Relaxed structures: RuPt12Pd3

In RuPt12Pd3, one Pt atom in 24 (site 3 of 5) was replaced by Co, Cu or Ga. All runs used one cell of 32 atoms, in which the atoms and the lattice relaxed.

RuPt12Pd3 (P4/mmm), relaxed in PBEsol:
{"group": "P4/mmm", "cell": {"a": 3.893, "c": 15.626}, "sites": [["Pd", "1b", 0, 0, 0.5], ["Pd", "2g", 0, 0, 0.2478], ["Pt", "1c", 0.5, 0.5, 0], ["Pt", "1d", 0.5, 0.5, 0.5], ["Pt", "2h", 0.5, 0.5, 0.2493], ["Pt", "4i", 0, 0.5, 0.1219], ["Pt", "4i", 0, 0.5, 0.3745], ["Ru", "1a", 0, 0, 0]]}

Co substituting for Pt (site 3 of 5) in RuPt12Pd3 (P4/mmm), 1 in 24, spin-polarized, relaxed in PBEsol:
{"group": "I4mm", "cell": {"a": 5.492, "c": 31.192}, "sites": [["Co", "2a", 0, 0, 0.6248], ["Pd", "4b", 0, 0.5, 0.1241], ["Pd", "4b", 0, 0.5, 0.2489], ["Pd", "4b", 0, 0.5, 0.3761], ["Pt", "2a", 0, 0, 0.0005], ["Pt", "2a", 0, 0, 0.1246], ["Pt", "2a", 0, 0, 0.2498], ["Pt", "2a", 0, 0, 0.3754], ["Pt", "2a", 0, 0, 0.5008], ["Pt", "2a", 0, 0, 0.7494], ["Pt", "2a", 0, 0, 0.8752], ["Pt", "8c", 0.2475, 0.2475, 0.6859], ["Pt", "8c", 0.2478, 0.2478, 0.5623], ["Pt", "8c", 0.2499, 0.2499, 0.9393], ["Pt", "8c", 0.25, 0.25, 0.8124], ["Ru", "4b", 0, 0.5, 0.0008]]}

Co substituting for Pt (site 3 of 5) in RuPt12Pd3 (P4/mmm), 1 in 24, spin-polarized, relaxed in r2SCAN (doubtful):
{"group": "I4mm", "cell": {"a": 5.523, "c": 31.464}, "sites": [["Co", "2a", 0, 0, 0.6245], ["Pd", "4b", 0, 0.5, 0.124], ["Pd", "4b", 0, 0.5, 0.2489], ["Pd", "4b", 0, 0.5, 0.3763], ["Pt", "2a", 0, 0, 0.1247], ["Pt", "2a", 0, 0, 0.2508], ["Pt", "2a", 0, 0, 0.3756], ["Pt", "2a", 0, 0, 0.5008], ["Pt", "2a", 0, 0, 0.7493], ["Pt", "2a", 0, 0, 0.8751], ["Pt", "2a", 0, 0, 0.9997], ["Pt", "8c", 0.2481, 0.2481, 0.686], ["Pt", "8c", 0.2486, 0.2486, 0.5619], ["Pt", "8c", 0.2497, 0.2497, 0.8127], ["Pt", "8c", 0.2498, 0.2498, 0.4394], ["Ru", "4b", 0, 0.5, 0.0006]]}

Cu substituting for Pt (site 3 of 5) in RuPt12Pd3 (P4/mmm), 1 in 24, relaxed in PBEsol:
{"group": "I4mm", "cell": {"a": 5.493, "c": 31.202}, "sites": [["Cu", "2a", 0, 0, 0.6243], ["Pd", "4b", 0, 0.5, 0.1241], ["Pd", "4b", 0, 0.5, 0.2491], ["Pd", "4b", 0, 0.5, 0.3761], ["Pt", "2a", 0, 0, 0.1248], ["Pt", "2a", 0, 0, 0.2503], ["Pt", "2a", 0, 0, 0.3756], ["Pt", "2a", 0, 0, 0.501], ["Pt", "2a", 0, 0, 0.7492], ["Pt", "2a", 0, 0, 0.875], ["Pt", "2a", 0, 0, 0.9999], ["Pt", "8c", 0.2484, 0.2484, 0.6863], ["Pt", "8c", 0.2492, 0.2492, 0.5619], ["Pt", "8c", 0.2499, 0.2499, 0.4393], ["Pt", "8c", 0.25, 0.25, 0.8125], ["Ru", "4b", 0, 0.5, 0.0007]]}

Cu substituting for Pt (site 3 of 5) in RuPt12Pd3 (P4/mmm), 1 in 24, relaxed in r2SCAN:
{"group": "I4mm", "cell": {"a": 5.521, "c": 31.458}, "sites": [["Cu", "2a", 0, 0, 0.6242], ["Pd", "4b", 0, 0.5, 0.1239], ["Pd", "4b", 0, 0.5, 0.249], ["Pd", "4b", 0, 0.5, 0.3763], ["Pt", "2a", 0, 0, 0.1247], ["Pt", "2a", 0, 0, 0.2506], ["Pt", "2a", 0, 0, 0.3757], ["Pt", "2a", 0, 0, 0.501], ["Pt", "2a", 0, 0, 0.7491], ["Pt", "2a", 0, 0, 0.875], ["Pt", "2a", 0, 0, 0.9997], ["Pt", "8c", 0.2484, 0.2484, 0.6862], ["Pt", "8c", 0.2491, 0.2491, 0.5618], ["Pt", "8c", 0.2499, 0.2499, 0.8126], ["Pt", "8c", 0.2499, 0.2499, 0.4394], ["Ru", "4b", 0, 0.5, 0.0007]]}

Ga substituting for Pt (site 3 of 5) in RuPt12Pd3 (P4/mmm), 1 in 24, relaxed in PBEsol:
{"group": "I4mm", "cell": {"a": 5.501, "c": 31.244}, "sites": [["Ga", "2a", 0, 0, 0.6248], ["Pd", "4b", 0, 0.5, 0.1241], ["Pd", "4b", 0, 0.5, 0.2495], ["Pd", "4b", 0, 0.5, 0.376], ["Pt", "2a", 0, 0, 0.1247], ["Pt", "2a", 0, 0, 0.2507], ["Pt", "2a", 0, 0, 0.3754], ["Pt", "2a", 0, 0, 0.5004], ["Pt", "2a", 0, 0, 0.7495], ["Pt", "2a", 0, 0, 0.8751], ["Pt", "2a", 0, 0, 0.9996], ["Pt", "8c", 0.2488, 0.2488, 0.6866], ["Pt", "8c", 0.2491, 0.2491, 0.5616], ["Pt", "8c", 0.2498, 0.2498, 0.8127], ["Pt", "8c", 0.25, 0.25, 0.439], ["Ru", "4b", 0, 0.5, 0.0002]]}

Ga substituting for Pt (site 3 of 5) in RuPt12Pd3 (P4/mmm), 1 in 24, relaxed in r2SCAN:
{"group": "I4mm", "cell": {"a": 5.53, "c": 31.473}, "sites": [["Ga", "2a", 0, 0, 0.6247], ["Pd", "4b", 0, 0.5, 0.1239], ["Pd", "4b", 0, 0.5, 0.2493], ["Pd", "4b", 0, 0.5, 0.3763], ["Pt", "2a", 0, 0, 0.1247], ["Pt", "2a", 0, 0, 0.2508], ["Pt", "2a", 0, 0, 0.3756], ["Pt", "2a", 0, 0, 0.5004], ["Pt", "2a", 0, 0, 0.7495], ["Pt", "2a", 0, 0, 0.8752], ["Pt", "2a", 0, 0, 0.9996], ["Pt", "8c", 0.2486, 0.2486, 0.6864], ["Pt", "8c", 0.2489, 0.2489, 0.5616], ["Pt", "8c", 0.2497, 0.2497, 0.8128], ["Pt", "8c", 0.25, 0.25, 0.4392], ["Ru", "4b", 0, 0.5, 0.0003]]}
